Relaxed structures: ZnSiN2

Biaxial strain was applied to ZnSiN2 in the (0001) plane. Positive strain is tensile. Indices refer to the conventional cell of the ordered crystal (R3m). The atoms and the rest of the lattice relaxed, so that the only stress is the imposed one.

ZnSiN2 (R3m), -1% biaxial strain in the (0001) plane, relaxed in PBE (VASP):
{"group": "R3m", "cell": {"a": 3.055, "c": 15.765}, "sites": [["N", "3a", 0, 0, 0.2153], ["N", "3a", 0, 0, 0.7358], ["Si", "3a", 0, 0, 0.1104], ["Zn", "3a", 0, 0, 0.6007]]}

ZnSiN2 (R3m), -2% biaxial strain in the (0001) plane, relaxed in PBE (VASP):
{"group": "R3m", "cell": {"a": 3.024, "c": 15.841}, "sites": [["N", "3a", 0, 0, 0.2147], ["N", "3a", 0, 0, 0.7355], ["Si", "3a", 0, 0, 0.1105], ["Zn", "3a", 0, 0, 0.6015]]}

ZnSiN2 (R3m), -3% biaxial strain in the (0001) plane, relaxed in PBE (VASP):
{"group": "R3m", "cell": {"a": 2.993, "c": 15.918}, "sites": [["N", "3a", 0, 0, 0.2141], ["N", "3a", 0, 0, 0.7352], ["Si", "3a", 0, 0, 0.1106], ["Zn", "3a", 0, 0, 0.6022]]}

ZnSiN2 (R3m), -3% biaxial strain in the (0001) plane, other dimensions held, relaxed in PBE (VASP):
{"group": "R3m", "cell": {"a": 2.993, "c": 15.69}, "sites": [["N", "3a", 0, 0, 0.2147], ["N", "3a", 0, 0, 0.735], ["Si", "3a", 0, 0, 0.1101], ["Zn", "3a", 0, 0, 0.6023]]}
